Relaxed structures: Sn3Ge5Si4

In Sn3Ge5Si4, one Ge atom in 15 (site 5 of 5) was replaced by C or Al. All runs used one cell of 36 atoms, in which the atoms and the lattice relaxed.

Sn3Ge5Si4 (Cm), relaxed in r2SCAN+SOC:
{"group": "Cm", "cell": {"a": 15.286, "b": 4.093, "c": 9.8, "beta": 105.9}, "sites": [["Ge", "2a", 0.0438, 0.5, 0.1337], ["Ge", "2a", 0.0933, 0.5, 0.7327], ["Ge", "2a", 0.29, 0.5, 0.5238], ["Ge", "2a", 0.4265, 0.5, 0.4286], ["Ge", "2a", 0.4789, 0, 0.8715], ["Si", "2a", 0.078, 0, 0.5894], ["Si", "2a", 0.1284, 0, 0.2138], ["Si", "2a", 0.1954, 0, 0.4628], ["Si", "2a", 0.235, 0.5, 0.9112], ["Sn", "2a", 0.2458, 0, 0.0705], ["Sn", "2a", 0.3695, 0.5, 0.7995], ["Sn", "2a", 0.4153, 0, 0.2624]]}

Sn3Ge5Si4 (Cm), relaxed in HISS:
{"group": "Cm", "cell": {"a": 15.192, "b": 4.07, "c": 9.751, "beta": 106.06}, "sites": [["Ge", "2a", 0.0434, 0.5, 0.1335], ["Ge", "2a", 0.093, 0.5, 0.7334], ["Ge", "2a", 0.2908, 0.5, 0.5243], ["Ge", "2a", 0.4264, 0.5, 0.4271], ["Ge", "2a", 0.478, 0, 0.8713], ["Si", "2a", 0.0784, 0, 0.5905], ["Si", "2a", 0.1284, 0, 0.212], ["Si", "2a", 0.1957, 0, 0.4621], ["Si", "2a", 0.2351, 0.5, 0.9124], ["Sn", "2a", 0.2463, 0, 0.0702], ["Sn", "2a", 0.3693, 0.5, 0.8005], ["Sn", "2a", 0.4153, 0, 0.2626]]}

C substituting for Ge (site 5 of 5) in Sn3Ge5Si4 (Cm), 1 in 15, relaxed in r2SCAN:
36
Lattice="7.5758 -6.0542 0.0019 7.5758 6.0542 0.0019 -2.6686 0 9.3278" pbc="T T T"
Sn 11.027 -1.968 0.697
Sn 3.621 0 0.655
Sn 11.027 1.968 0.697
Ge 7.893 -3.931 1.237
Ge 7.893 3.931 1.237
C 7.902 0 1.312
Si 8.779 -1.675 1.904
Si 8.779 1.675 1.904
Si 1.412 0 1.967
Sn 5.852 0 2.309
Sn 5.58 -4.044 2.426
Sn 5.58 4.044 2.426
Ge 5.367 -1.976 3.951
Ge 12.899 0 4.008
Ge 5.367 1.976 3.951
Si 9.252 -1.951 4.262
Si 1.729 0 4.29
Si 9.252 1.951 4.262
Ge 3.017 -2.006 4.842
Ge 3.017 2.006 4.842
Ge 10.581 0 4.892
Si 7.172 -1.985 5.531
Si -0.372 0 5.494
Si 7.172 1.985 5.531
Ge 7.042 -4.031 6.831
Ge 7.042 4.031 6.831
Ge 6.964 0 6.958
Sn 3.479 -1.988 7.498
Sn 11.068 0 7.456
Sn 3.479 1.988 7.498
Ge 4.946 -4.027 8.12
Ge 4.946 4.027 8.12
Si 1.117 -2.062 8.514
Ge 4.939 0 8.513
Si 8.754 0 8.493
Si 1.117 2.062 8.514

C substituting for Ge (site 5 of 5) in Sn3Ge5Si4 (Cm), 1 in 15, relaxed in PBEsol:
36
Lattice="7.532 -6.074 0.0116 7.532 6.074 0.0116 -2.6413 0 9.2752" pbc="T T T"
Sn 10.95 -1.972 0.709
Sn 3.591 0 0.655
Sn 10.95 1.972 0.709
Ge 7.895 -3.929 1.25
Ge 7.895 3.929 1.25
C 7.861 0 1.318
Si 8.704 -1.664 1.912
Si 8.704 1.664 1.912
Si 1.381 0 1.958
Sn 5.82 0 2.309
Sn 5.561 -4.058 2.407
Sn 5.561 4.058 2.407
Ge 5.334 -1.988 3.931
Ge 5.334 1.988 3.931
Ge 12.831 0 3.992
Si 9.208 -1.955 4.246
Si 9.208 1.955 4.246
Si 1.727 0 4.27
Ge 2.987 -2.018 4.815
Ge 2.987 2.018 4.815
Ge 10.517 0 4.876
Si 7.138 -1.985 5.511
Si -0.361 0 5.467
Si 7.138 1.985 5.511
Ge 7.019 -4.041 6.791
Ge 7.019 4.041 6.791
Ge 6.922 0 6.926
Sn 11.034 0 7.438
Sn 3.479 -1.986 7.463
Sn 3.479 1.986 7.463
Ge 4.931 -4.032 8.088
Ge 4.931 4.032 8.088
Si 1.12 -2.071 8.481
Ge 4.918 0 8.494
Si 8.715 0 8.461
Si 1.12 2.071 8.481

C substituting for Ge (site 5 of 5) in Sn3Ge5Si4 (Cm), 1 in 15, relaxed in r2SCAN+SOC:
36
Lattice="7.5734 -6.0559 0.0013 7.5734 6.0559 0.0013 -2.6685 0 9.3238" pbc="T T T"
Sn 11.024 -1.969 0.694
Sn 3.62 0 0.654
Sn 11.024 1.969 0.694
Ge 7.89 -3.932 1.237
Ge 7.89 3.932 1.237
C 7.901 0 1.311
Si 8.776 -1.676 1.901
Si 8.776 1.676 1.901
Si 1.41 0 1.965
Sn 5.85 0 2.309
Sn 5.578 -4.045 2.425
Sn 5.578 4.045 2.425
Ge 5.365 -1.977 3.947
Ge 5.365 1.977 3.947
Ge 12.894 0 4.004
Si 9.25 -1.951 4.259
Si 1.729 0 4.288
Si 9.25 1.951 4.259
Ge 3.016 -2.006 4.839
Ge 3.016 2.006 4.839
Ge 10.577 0 4.89
Si 7.17 -1.986 5.528
Si -0.372 0 5.492
Si 7.17 1.986 5.528
Ge 7.039 -4.032 6.827
Ge 7.039 4.032 6.827
Ge 6.962 0 6.954
Sn 3.478 -1.989 7.495
Sn 11.065 0 7.453
Sn 3.478 1.989 7.495
Ge 4.943 -4.028 8.116
Ge 4.943 4.028 8.116
Si 1.116 -2.062 8.511
Ge 4.936 0 8.507
Si 8.751 0 8.49
Si 1.116 2.062 8.511

C substituting for Ge (site 5 of 5) in Sn3Ge5Si4 (Cm), 1 in 15, relaxed in HSE06:
36
Lattice="7.5758 -6.0583 0.0008 7.5758 6.0583 0.0008 -2.67 0 9.3143" pbc="T T T"
Sn 11.028 -1.968 0.689
Sn 3.626 0 0.657
Sn 11.028 1.968 0.689
Ge 7.889 -3.933 1.234
Ge 7.889 3.933 1.234
C 7.896 0 1.298
Si 8.777 -1.673 1.893
Si 8.777 1.673 1.893
Si 1.413 0 1.965
Sn 5.858 0 2.301
Sn 5.574 -4.046 2.42
Sn 5.574 4.046 2.42
Ge 5.369 -1.98 3.938
Ge 5.369 1.98 3.938
Ge 12.899 0 3.991
Si 9.255 -1.949 4.255
Si 1.724 0 4.287
Si 9.255 1.949 4.255
Ge 3.014 -2.007 4.835
Ge 3.014 2.007 4.835
Ge 10.585 0 4.887
Si 7.172 -1.988 5.526
Si -0.375 0 5.483
Si 7.172 1.988 5.526
Ge 7.045 -4.036 6.815
Ge 7.045 4.036 6.815
Ge 6.969 0 6.951
Sn 11.072 0 7.448
Sn 3.473 -2 7.496
Sn 3.473 2 7.496
Ge 4.948 -4.031 8.105
Ge 4.948 4.031 8.105
Si 1.111 -2.06 8.51
Ge 4.93 0 8.5
Si 8.759 0 8.485
Si 1.111 2.06 8.51

C substituting for Ge (site 5 of 5) in Sn3Ge5Si4 (Cm), 1 in 15, relaxed in HISS:
36
Lattice="7.5327 -6.0216 -0.001 7.5327 6.0216 -0.001 -2.6571 0 9.2626" pbc="T T T"
Sn 10.972 -1.957 0.682
Sn 3.609 0 0.655
Sn 10.972 1.957 0.682
Ge 7.837 -3.912 1.222
Ge 7.837 3.912 1.222
C 7.847 0 1.285
Si 8.73 -1.669 1.875
Si 1.405 0 1.95
Si 8.73 1.669 1.875
Sn 5.825 0 2.289
Sn 5.542 -4.022 2.409
Sn 5.542 4.022 2.409
Ge 5.339 -1.968 3.914
Ge 5.339 1.968 3.914
Ge 12.826 0 3.965
Si 9.207 -1.939 4.231
Si 9.207 1.939 4.231
Si 1.717 0 4.264
Ge 3.002 -1.994 4.808
Ge 3.002 1.994 4.808
Ge 10.529 0 4.857
Si 7.128 -1.978 5.496
Si -0.376 0 5.457
Si 7.128 1.978 5.496
Ge 6.996 -4.012 6.781
Ge 6.996 4.012 6.781
Ge 6.925 0 6.912
Sn 3.452 -1.987 7.449
Sn 11.005 0 7.401
Sn 3.452 1.987 7.449
Ge 4.91 -4.008 8.059
Ge 4.91 4.008 8.059
Ge 4.897 0 8.445
Si 8.706 0 8.435
Si 1.104 -2.045 8.461
Si 1.104 2.045 8.461

Al substituting for Ge (site 5 of 5) in Sn3Ge5Si4 (Cm), 1 in 15, relaxed in r2SCAN:
36
Lattice="7.6077 -6.1544 -0.0031 7.6077 6.1544 -0.0031 -2.6861 0 9.4633" pbc="T T T"
Sn 11.152 -2.062 0.655
Sn 3.563 0 0.691
Sn 11.152 2.062 0.655
Al 7.975 0 1.217
Ge 7.931 -4.12 1.261
Ge 7.931 4.12 1.261
Si 8.972 -2.089 2.03
Si 1.369 0 2.027
Si 8.972 2.089 2.03
Sn 5.613 -4.098 2.488
Sn 5.668 0 2.483
Sn 5.613 4.098 2.488
Ge 5.326 -2.039 4.046
Ge 12.942 0 4.045
Ge 5.326 2.039 4.046
Si 9.347 -2.077 4.365
Si 1.735 0 4.385
Si 9.347 2.077 4.365
Ge 10.602 0 4.947
Ge 3.008 -2.057 4.974
Ge 3.008 2.057 4.974
Si 7.219 -2.061 5.566
Si -0.397 0 5.59
Si 7.219 2.061 5.566
Ge 7.048 -4.103 6.94
Ge 7.045 0 6.891
Ge 7.048 4.103 6.94
Sn 3.479 -2.024 7.566
Sn 11.062 0 7.563
Sn 3.479 2.024 7.566
Ge 4.924 -4.099 8.25
Ge 4.967 0 8.228
Ge 4.924 4.099 8.25
Si 1.128 -2.037 8.632
Si 8.702 0 8.617
Si 1.128 2.037 8.632

Al substituting for Ge (site 5 of 5) in Sn3Ge5Si4 (Cm), 1 in 15, relaxed in PBEsol:
36
Lattice="7.5778 -6.1438 0.0002 7.5778 6.1438 0.0002 -2.6714 0 9.441" pbc="T T T"
Sn 11.1 -2.059 0.661
Sn 3.547 0 0.696
Sn 11.1 2.059 0.661
Al 7.964 0 1.211
Ge 7.906 -4.115 1.257
Ge 7.906 4.115 1.257
Si 8.93 -2.088 2.039
Si 1.362 0 2.033
Si 8.93 2.088 2.039
Sn 5.593 -4.092 2.48
Sn 5.66 0 2.472
Sn 5.593 4.092 2.48
Ge 5.304 -2.033 4.036
Ge 12.889 0 4.041
Ge 5.304 2.033 4.036
Si 9.312 -2.075 4.365
Si 1.728 0 4.382
Si 9.312 2.075 4.365
Ge 10.555 0 4.943
Ge 2.995 -2.052 4.968
Ge 2.995 2.052 4.968
Si 7.193 -2.06 5.552
Si -0.394 0 5.576
Si 7.193 2.06 5.552
Ge 7.028 -4.096 6.92
Ge 7.027 0 6.863
Ge 7.028 4.096 6.92
Sn 3.47 -2.018 7.555
Sn 11.018 0 7.555
Sn 3.47 2.018 7.555
Ge 4.912 -4.092 8.23
Ge 4.962 0 8.207
Ge 4.912 4.092 8.23
Si 1.125 -2.033 8.617
Si 8.663 0 8.606
Si 1.125 2.033 8.617

Al substituting for Ge (site 5 of 5) in Sn3Ge5Si4 (Cm), 1 in 15, relaxed in r2SCAN+SOC:
36
Lattice="7.6169 -6.1452 -0.0014 7.6169 6.1452 -0.0014 -2.6872 0 9.459" pbc="T T T"
Sn 11.168 -2.06 0.662
Sn 3.568 0 0.696
Sn 11.168 2.06 0.662
Al 7.979 0 1.223
Ge 7.939 -4.113 1.263
Ge 7.939 4.113 1.263
Si 8.988 -2.085 2.029
Si 1.372 0 2.023
Si 8.988 2.085 2.029
Sn 5.622 -4.091 2.487
Sn 5.674 0 2.481
Sn 5.622 4.091 2.487
Ge 5.331 -2.035 4.047
Ge 12.957 0 4.047
Ge 5.331 2.035 4.047
Si 9.358 -2.074 4.365
Si 1.737 0 4.382
Si 9.358 2.074 4.365
Ge 10.616 0 4.946
Ge 3.012 -2.054 4.972
Ge 3.012 2.054 4.972
Si 7.228 -2.058 5.565
Si -0.397 0 5.587
Si 7.228 2.058 5.565
Ge 7.059 -4.097 6.94
Ge 7.056 0 6.892
Ge 7.059 4.097 6.94
Sn 3.482 -2.02 7.561
Sn 11.075 0 7.561
Sn 3.482 2.02 7.561
Ge 4.933 -4.092 8.248
Ge 4.976 0 8.228
Ge 4.933 4.092 8.248
Si 1.133 -2.034 8.627
Si 8.718 0 8.616
Si 1.133 2.034 8.627

Al substituting for Ge (site 5 of 5) in Sn3Ge5Si4 (Cm), 1 in 15, relaxed in HSE06:
36
Lattice="7.6169 -6.1428 -0.0165 7.6169 6.1428 -0.0165 -2.7061 0 9.4795" pbc="T T T"
Sn 11.163 -2.059 0.64
Sn 11.163 2.059 0.64
Sn 3.561 0 0.692
Ge 7.935 -4.109 1.247
Al 7.98 0 1.205
Ge 7.935 4.109 1.247
Si 8.99 -2.083 2.016
Si 1.371 0 2.03
Si 8.99 2.083 2.016
Sn 5.62 -4.089 2.477
Sn 5.675 0 2.472
Sn 5.62 4.089 2.477
Ge 5.316 -2.033 4.04
Ge 12.943 0 4.024
Ge 5.316 2.033 4.04
Si 9.345 -2.071 4.353
Si 1.722 0 4.387
Si 9.345 2.071 4.353
Ge 10.605 0 4.941
Ge 3 -2.052 4.982
Ge 3 2.052 4.982
Si 7.219 -2.059 5.554
Si -0.408 0 5.592
Si 7.219 2.059 5.554
Ge 7.047 -4.096 6.934
Ge 7.046 0 6.882
Ge 7.047 4.096 6.934
Sn 3.463 -2.019 7.569
Sn 11.057 0 7.554
Sn 3.463 2.019 7.569
Ge 4.969 0 8.225
Ge 4.921 -4.091 8.25
Ge 4.921 4.091 8.25
Si 1.118 -2.032 8.645
Si 8.703 0 8.617
Si 1.118 2.032 8.645
